Relaxed structures: Ca4MgTe5

Biaxial strain was applied to Ca4MgTe5 in the (001) plane. Positive strain is tensile. Indices refer to the conventional cell of the ordered crystal (Immm). On the cubic axes of the simpler crystal in which Mg and Ca aren't told apart, (001) is of the type {110}. The atoms and the rest of the lattice relaxed, so that the only stress is the imposed one.

Ca4MgTe5 (Immm), -1% biaxial strain in the (001) plane, relaxed in r2SCAN (our DFT code):
{"group": "Immm", "cell": {"a": 4.396, "b": 6.265, "c": 22.397}, "sites": [["Ca", "4i", 0, 0, 0.1969], ["Ca", "4i", 0, 0, 0.401], ["Mg", "2a", 0, 0, 0], ["Te", "2d", 0, 0.5, 0], ["Te", "4j", 0, 0.5, 0.201], ["Te", "4j", 0, 0.5, 0.4075]]}

Ca4MgTe5 (Immm), -1% biaxial strain in the (001) plane, relaxed in PBEsol (our DFT code):
{"group": "Immm", "cell": {"a": 4.344, "b": 6.182, "c": 22.124}, "sites": [["Ca", "4i", 0, 0, 0.1969], ["Ca", "4i", 0, 0, 0.4007], ["Mg", "2a", 0, 0, 0], ["Te", "2d", 0, 0.5, 0], ["Te", "4j", 0, 0.5, 0.2011], ["Te", "4j", 0, 0.5, 0.4073]]}

Ca4MgTe5 (Immm), -1% biaxial strain in the (001) plane, relaxed in LDA (CP2K):
{"group": "Immm", "cell": {"a": 4.317, "b": 6.133, "c": 21.951}, "sites": [["Ca", "4i", 0, 0, 0.1979], ["Ca", "4i", 0, 0, 0.4007], ["Mg", "2a", 0, 0, 0], ["Te", "2d", 0, 0.5, 0], ["Te", "4j", 0, 0.5, 0.2008], ["Te", "4j", 0, 0.5, 0.4057]]}

Ca4MgTe5 (Immm), +1% biaxial strain in the (001) plane, relaxed in r2SCAN (our DFT code):
{"group": "Immm", "cell": {"a": 4.485, "b": 6.392, "c": 22.121}, "sites": [["Ca", "4i", 0, 0, 0.197], ["Ca", "4i", 0, 0, 0.401], ["Mg", "2a", 0, 0, 0], ["Te", "2d", 0, 0.5, 0], ["Te", "4j", 0, 0.5, 0.201], ["Te", "4j", 0, 0.5, 0.4074]]}

Ca4MgTe5 (Immm), +1% biaxial strain in the (001) plane, relaxed in PBEsol (our DFT code):
{"group": "Immm", "cell": {"a": 4.432, "b": 6.307, "c": 21.832}, "sites": [["Ca", "4i", 0, 0, 0.197], ["Ca", "4i", 0, 0, 0.4007], ["Mg", "2a", 0, 0, 0], ["Te", "2d", 0, 0.5, 0], ["Te", "4j", 0, 0.5, 0.2011], ["Te", "4j", 0, 0.5, 0.4072]]}

Ca4MgTe5 (Immm), +1% biaxial strain in the (001) plane, relaxed in LDA (CP2K):
{"group": "Immm", "cell": {"a": 4.404, "b": 6.257, "c": 21.673}, "sites": [["Ca", "4i", 0, 0, 0.1979], ["Ca", "4i", 0, 0, 0.4007], ["Mg", "2a", 0, 0, 0], ["Te", "2d", 0, 0.5, 0], ["Te", "4j", 0, 0.5, 0.2008], ["Te", "4j", 0, 0.5, 0.4057]]}

Ca4MgTe5 (Immm), +2% biaxial strain in the (001) plane, relaxed in r2SCAN (our DFT code):
{"group": "Immm", "cell": {"a": 4.529, "b": 6.455, "c": 21.993}, "sites": [["Ca", "4i", 0, 0, 0.1971], ["Ca", "4i", 0, 0, 0.401], ["Mg", "2a", 0, 0, 0], ["Te", "2d", 0, 0.5, 0], ["Te", "4j", 0, 0.5, 0.201], ["Te", "4j", 0, 0.5, 0.4074]]}

Ca4MgTe5 (Immm), +2% biaxial strain in the (001) plane, relaxed in PBEsol (our DFT code):
{"group": "Immm", "cell": {"a": 4.476, "b": 6.37, "c": 21.696}, "sites": [["Ca", "4i", 0, 0, 0.197], ["Ca", "4i", 0, 0, 0.4007], ["Mg", "2a", 0, 0, 0], ["Te", "2d", 0, 0.5, 0], ["Te", "4j", 0, 0.5, 0.2011], ["Te", "4j", 0, 0.5, 0.4072]]}

Ca4MgTe5 (Immm), +2% biaxial strain in the (001) plane, relaxed in LDA (CP2K):
{"group": "Immm", "cell": {"a": 4.448, "b": 6.319, "c": 21.545}, "sites": [["Ca", "4i", 0, 0, 0.198], ["Ca", "4i", 0, 0, 0.4007], ["Mg", "2a", 0, 0, 0], ["Te", "2d", 0, 0.5, 0], ["Te", "4j", 0, 0.5, 0.2008], ["Te", "4j", 0, 0.5, 0.4056]]}

Ca4MgTe5 (Immm), +2% biaxial strain in the (001) plane, other dimensions held, relaxed in r2SCAN (our DFT code):
{"group": "Immm", "cell": {"a": 4.529, "b": 6.455, "c": 22.256}, "sites": [["Ca", "4i", 0, 0, 0.1972], ["Ca", "4i", 0, 0, 0.4012], ["Mg", "2a", 0, 0, 0], ["Te", "2d", 0, 0.5, 0], ["Te", "4j", 0, 0.5, 0.2009], ["Te", "4j", 0, 0.5, 0.4074]]}

Ca4MgTe5 (Immm), +2% biaxial strain in the (001) plane, other dimensions held, relaxed in PBEsol (our DFT code):
{"group": "Immm", "cell": {"a": 4.476, "b": 6.37, "c": 21.975}, "sites": [["Ca", "4i", 0, 0, 0.1971], ["Ca", "4i", 0, 0, 0.4009], ["Mg", "2a", 0, 0, 0], ["Te", "2d", 0, 0.5, 0], ["Te", "4j", 0, 0.5, 0.201], ["Te", "4j", 0, 0.5, 0.4072]]}

Ca4MgTe5 (Immm), +2% biaxial strain in the (001) plane, other dimensions held, relaxed in LDA (CP2K):
{"group": "Immm", "cell": {"a": 4.448, "b": 6.319, "c": 21.809}, "sites": [["Ca", "4i", 0, 0, 0.1981], ["Ca", "4i", 0, 0, 0.4009], ["Mg", "2a", 0, 0, 0], ["Te", "2d", 0, 0.5, 0], ["Te", "4j", 0, 0.5, 0.2007], ["Te", "4j", 0, 0.5, 0.4056]]}
